Relaxed structures: GaVO4

In GaVO4, every Ga atom was replaced by Fe, In or Bi. Each began in the structure of GaVO4, and the atoms and the lattice relaxed within its symmetry.

InVO4 (Cmmm), unstable to distortion according to a learned potential, relaxed in PBEsol (VASP):
{"group": "Cmmm", "cell": {"a": 6.601, "b": 6.831, "c": 2.993}, "sites": [["In", "2c", 0, 0.5, 0.5], ["O", "4g", 0.2227, 0.5, 0], ["O", "4j", 0, 0.1763, 0.5], ["V", "2a", 0, 0, 0]]}

InVO4 (Cmmm), held on the lattice of GaVO4, relaxed in PBEsol (VASP):
{"group": "Cmmm", "cell": {"a": 6.288, "b": 6.586, "c": 2.854}, "sites": [["In", "2c", 0, 0.5, 0.5], ["O", "4g", 0.2223, 0.5, 0], ["O", "4j", 0, 0.1823, 0.5], ["V", "2a", 0, 0, 0]]}
